Relaxed structures: NiCu2In

In NiCu2In, one In atom in 8 was replaced by Cd or Sn. All runs used one cell of 32 atoms, in which the atoms and the lattice relaxed.

NiCu2In (P4/mmm), relaxed in PBEsol:
{"group": "P4/mmm", "cell": {"a": 3.693, "c": 3.862}, "sites": [["Cu", "2e", 0, 0.5, 0.5], ["In", "1c", 0.5, 0.5, 0], ["Ni", "1a", 0, 0, 0]]}

NiCu2In (P4/mmm), relaxed in HSE06:
{"group": "P4/mmm", "cell": {"a": 3.706, "c": 3.979}, "sites": [["Cu", "2e", 0, 0.5, 0.5], ["In", "1c", 0.5, 0.5, 0], ["Ni", "1a", 0, 0, 0]]}

Cd substituting for In in NiCu2In (P4/mmm), 1 in 8, relaxed in r2SCAN:
{"group": "I4/mmm", "cell": {"a": 10.481, "c": 7.757}, "sites": [["Cd", "2a", 0, 0, 0], ["Cu", "16k", 0.1251, 0.3749, 0.25], ["Cu", "16m", 0.1247, 0.1247, 0.2492], ["In", "2b", 0, 0, 0.5], ["In", "4c", 0, 0.5, 0], ["In", "8h", 0.2498, 0.2498, 0], ["Ni", "8i", 0, 0.2513, 0], ["Ni", "8j", 0, 0.25, 0.5]]}

Cd substituting for In in NiCu2In (P4/mmm), 1 in 8, relaxed in PBEsol:
{"group": "I4/mmm", "cell": {"a": 10.452, "c": 7.696}, "sites": [["Cd", "2a", 0, 0, 0], ["Cu", "16k", 0.1251, 0.3749, 0.25], ["Cu", "16m", 0.1246, 0.1246, 0.249], ["In", "2b", 0, 0, 0.5], ["In", "4c", 0, 0.5, 0], ["In", "8h", 0.2499, 0.2499, 0], ["Ni", "8i", 0, 0.2511, 0], ["Ni", "8j", 0, 0.25, 0.5]]}

Cd substituting for In in NiCu2In (P4/mmm), 1 in 8, relaxed in HSE06:
{"group": "I4/mmm", "cell": {"a": 10.481, "c": 7.947}, "sites": [["Cd", "2a", 0, 0, 0], ["Cu", "16k", 0.1251, 0.3749, 0.25], ["Cu", "16m", 0.1247, 0.1247, 0.2493], ["In", "2b", 0, 0, 0.5], ["In", "4c", 0, 0.5, 0], ["In", "8h", 0.2496, 0.2496, 0], ["Ni", "8i", 0, 0.2522, 0], ["Ni", "8j", 0, 0.25, 0.5]]}

Sn substituting for In in NiCu2In (P4/mmm), 1 in 8, relaxed in r2SCAN:
{"group": "I4/mmm", "cell": {"a": 10.471, "c": 7.798}, "sites": [["Cu", "16k", 0.125, 0.375, 0.25], ["Cu", "16m", 0.1251, 0.1251, 0.25], ["In", "2b", 0, 0, 0.5], ["In", "4c", 0, 0.5, 0], ["In", "8h", 0.2494, 0.2494, 0.5], ["Ni", "8i", 0, 0.2482, 0], ["Ni", "8j", 0, 0.2499, 0.5], ["Sn", "2a", 0, 0, 0]]}

Sn substituting for In in NiCu2In (P4/mmm), 1 in 8, relaxed in PBEsol:
{"group": "I4/mmm", "cell": {"a": 10.441, "c": 7.738}, "sites": [["Cu", "16k", 0.125, 0.375, 0.25], ["Cu", "16m", 0.1251, 0.1251, 0.2501], ["In", "2b", 0, 0, 0.5], ["In", "4c", 0, 0.5, 0], ["In", "8h", 0.2495, 0.2495, 0.5], ["Ni", "8i", 0, 0.2483, 0], ["Ni", "8j", 0, 0.2499, 0.5], ["Sn", "2a", 0, 0, 0]]}

Sn substituting for In in NiCu2In (P4/mmm), 1 in 8, relaxed in HSE06:
{"group": "I4/mmm", "cell": {"a": 10.469, "c": 7.985}, "sites": [["Cu", "16k", 0.125, 0.375, 0.25], ["Cu", "16m", 0.125, 0.125, 0.2499], ["In", "2b", 0, 0, 0.5], ["In", "4c", 0, 0.5, 0], ["In", "8h", 0.2492, 0.2492, 0.5], ["Ni", "8i", 0, 0.2472, 0], ["Ni", "8j", 0, 0.25, 0.5], ["Sn", "2a", 0, 0, 0]]}
